Relaxed structures: MgZn3O4

In MgZn3O4, every Zn atom was replaced by Co, Cu or Cd. Each began in the structure of MgZn3O4, and the atoms and the lattice relaxed within its symmetry.

MgCu3O4 (P3m1), spin-polarized, relaxed in PBEsol (VASP):
{"group": "P3m1", "cell": {"a": 3.175, "c": 10.376}, "sites": [["Cu", "1b", "1/3", "2/3", 0.5015], ["Cu", "1c", "2/3", "1/3", 0.25], ["Cu", "1c", "2/3", "1/3", 0.7515], ["Mg", "1b", "1/3", "2/3", 0.9985], ["O", "1b", "1/3", "2/3", 0.1916], ["O", "1b", "1/3", "2/3", 0.6868], ["O", "1c", "2/3", "1/3", 0.4393], ["O", "1c", "2/3", "1/3", 0.9414]]}
